Relaxed structures: NbWSe4

In NbWSe4, one Se atom in 16 (next to 3 Nb) was replaced by Cl, As or Sb. All runs used one cell of 24 atoms, in which the atoms and the lattice relaxed.

Cl substituting for Se (next to 3 Nb) in NbWSe4 (P-6m2), 1 in 16, relaxed in PBE+D3(BJ) (VASP):
{"group": "P3m1", "cell": {"a": 6.675, "c": 12.697}, "sites": [["Cl", "1a", 0, 0, 0.8768], ["Nb", "1b", "1/3", "2/3", 0.0005], ["Nb", "3d", 0.3478, 0.1739, 0.0006], ["Se", "1a", 0, 0, 0.1297], ["Se", "1b", "1/3", "2/3", 0.3684], ["Se", "1b", "1/3", "2/3", 0.6302], ["Se", "3d", 0.0017, 0.5008, 0.8637], ["Se", "3d", 0.3331, 0.1665, 0.3681], ["Se", "3d", 0.3332, 0.1666, 0.6304], ["Se", "3d", 0.5001, 0.0002, 0.1363], ["W", "1a", 0, 0, 0.4992], ["W", "3d", 0.5001, 0.0002, 0.4993]]}

As substituting for Se (next to 3 Nb) in NbWSe4 (P-6m2), 1 in 16, relaxed in PBE+D3(BJ) (VASP):
{"group": "P3m1", "cell": {"a": 6.681, "c": 12.64}, "sites": [["As", "1a", 0, 0, 0.8595], ["Nb", "1b", "1/3", "2/3", 0.9988], ["Nb", "3d", 0.3273, 0.1636, 0.9995], ["Se", "1a", 0, 0, 0.1372], ["Se", "1b", "1/3", "2/3", 0.3693], ["Se", "1b", "1/3", "2/3", 0.6323], ["Se", "3d", 0, 0.5, 0.8643], ["Se", "3d", 0.3319, 0.1659, 0.6323], ["Se", "3d", 0.3339, 0.1669, 0.3691], ["Se", "3d", 0.5005, 0.0009, 0.1348], ["W", "1a", 0, 0, 0.5002], ["W", "3d", 0.5, 0.0001, 0.5009]]}

Sb substituting for Se (next to 3 Nb) in NbWSe4 (P-6m2), 1 in 16, relaxed in PBE+D3(BJ) (VASP):
{"group": "P3m1", "cell": {"a": 6.62, "c": 13.008}, "sites": [["Nb", "1b", "1/3", "2/3", 0.0035], ["Nb", "3d", 0.3261, 0.163, 0.0097], ["Sb", "1a", 0, 0, 0.8374], ["Se", "1a", 0, 0, 0.1435], ["Se", "1b", "1/3", "2/3", 0.3673], ["Se", "1b", "1/3", "2/3", 0.6263], ["Se", "3d", 0.0014, 0.5007, 0.8709], ["Se", "3d", 0.3331, 0.1666, 0.3678], ["Se", "3d", 0.3349, 0.1674, 0.6251], ["Se", "3d", 0.501, 0.0019, 0.1385], ["W", "1a", 0, 0, 0.4968], ["W", "3d", 0.0012, 0.5006, 0.4962]]}
